Tetragonal Pt5InAl4 from first principles

Pt5InAl4 was built from Ir5InAl4 (P4/mmm) by replacing Ir by Pt.

Method
r2SCAN: meta-GGA DFT (our DFT code), gave the structure
HSE06: hybrid DFT (our DFT code), relaxed for itself
PBEsol: plane-wave DFT (our DFT code), relaxed for itself
RPA@r2SCAN: random-phase approximation (VASP), at the r2SCAN geometry

Computing times, on virtual CPUs of a shared AMD EPYC server
Method | k-points | One run
r2SCAN (our DFT code) | 11×11×2 | 55 s on 1 CPU
r2SCAN (VASP) | 11×11×2 | not given
PBEsol (our DFT code) | 11×11×2 | 33 s on 1 CPU
r2SCAN+rVV10 (VASP) | 11×11×2 | not given
r2SCAN-L (VASP) | 11×11×2 | not given
HSE06 (our DFT code) | 10×10×2 | 34 s on 6 CPUs
RPA@r2SCAN (VASP) | n/a | not given
One run is the wall time to compute the 10-atom cell from scratch, at fixed geometry with those k-points, plus any analysis of its bands, orbitals and charges, which differs between methods. The RPA's time for a cell covers about twenty starts of its program, on the primitive cell and several k-meshes, which count as one run.

r2SCAN: This metal's shear constants change too much with the k-mesh or smearing to give. The RPA's numerical error is about 5 meV per atom in a crystal with a clear gap and 15 in one without, or at times three times that, so it doesn't resolve smaller differences. HSE06 tends to make a metal's bands too wide and its moments too large, so a GGA is often nearer to measurement. The density of states is a broadened average over interpolated bands, and can be 20% or more from the value at the Fermi level itself.

Properties
Property | Method and value
Formation energy (eV/atom) | r2SCAN gives −0.904, HSE06 gives −1.017, PBEsol gives −0.849, RPA@r2SCAN gives −0.893
Volume per atom (Å³) | r2SCAN gives 15.12, HSE06 gives 15.10, PBEsol gives 15.00
Density of states at E_F (states/eV per atom) | r2SCAN gives 0.28, HSE06 gives 0.22, PBEsol gives 0.30
Highest phonon at Γ (cm⁻¹) | HSE06 gives 365, PBEsol gives 356

It has no band gap in r2SCAN. It has none in HSE06 either.

Stability
At 0 K, r2SCAN finds it unstable against strain.

Structure
The crystal is tetragonal (P4/mmm). Its primitive cell in extended XYZ format, in Å:
10
Lattice="3.1459 0 0 0 3.1459 0 0 0 15.2764" pbc="T T T"
Al 1.573 1.573 1.453
Al 1.573 1.573 13.823
Al 1.573 1.573 4.394
Al 1.573 1.573 10.883
In 1.573 1.573 7.638
Pt 0 0 0
Pt 0 0 2.847
Pt 0 0 12.43
Pt 0 0 5.717
Pt 0 0 9.559